Monoclinic Ru2Co2NiSi10 from first principles

The starting structure is that of CoSi2 (Fm-3m), with 1/5 of the Co replaced by Ni and 2/5 of the Co replaced by Ru in one ordered arrangement.

How was it computed?
We optimised the atoms and lattice with plane-wave r2SCAN in our DFT code, keeping the symmetry. We then ran the hybrid HSE06 (our DFT code) on the result. For comparison we relaxed it with PBEsol (our DFT code) and the machine-learned potential PET-OMat-S.

Computing times, on virtual CPUs of a shared AMD EPYC server
Method | k-points | One run
r2SCAN (our DFT code) | 7×7×6 | 2.3 min on 1 CPU
r2SCAN (VASP) | 7×7×6 | not given
PBEsol (our DFT code) | 7×7×6 | 99 s on 1 CPU
rMS-RPBEl (VASP) | 7×7×6 | not given
r2SCAN (our DFT code, second run) | 7×7×6 | 4.3 min on 2 CPUs
HSE06 (our DFT code) | 7×7×6 | 70 s on 8 CPUs
PET-OMat-S | n/a | under 1 s on 1 CPU
One run is the wall time to compute the 15-atom cell from scratch, at fixed geometry with those k-points, plus any analysis of its bands, orbitals and charges, which differs between methods.

The properties listed below are for a state with no moment on Co or Ni. HSE06 tends to make a metal's bands too wide and its moments too large, so a GGA is often nearer to measurement. The density of states is a broadened average over interpolated bands, and can be 20% or more from the value at the Fermi level itself.

Where are the atoms?
Monoclinic, C2/m (No. 12), with a = 12.204 Å, b = 5.281 Å, c = 8.406 Å, β = 132.1°
Si 8j (0.2011, 0.250, 0.102), 4h (0, 0.246, 1/2), 8j (0.0667, 0.241, 0.266)
Co 4i (0.1146, 0, 0.809)
Ni 2b (0, 1/2, 0)
Ru 4i (0.2871, 0, 0.414)

What is known of its stability?
At 0 K, PBEsol finds no imaginary vibration at the zone centre.

What does the calculation predict?
Property | Method and value
Formation energy (eV/atom) | r2SCAN gives −0.383, PBEsol gives −0.487, PET-OMat-S gives −0.383
Volume per atom (Å³) | r2SCAN gives 13.40, PBEsol gives 13.35, PET-OMat-S gives 13.74
Bulk modulus (GPa) | PBEsol gives 187, PET-OMat-S gives 156
Density of states within 0.4 eV of E_F (states/eV per atom) | r2SCAN gives 0.26, HSE06 gives 0.21, PBEsol gives 0.30
Shear modulus (GPa) | PBEsol gives 64, PET-OMat-S gives 52
Debye temperature from elasticity (K) | PBEsol gives 483, PET-OMat-S gives 437

It has no band gap in r2SCAN. It has none in HSE06 either.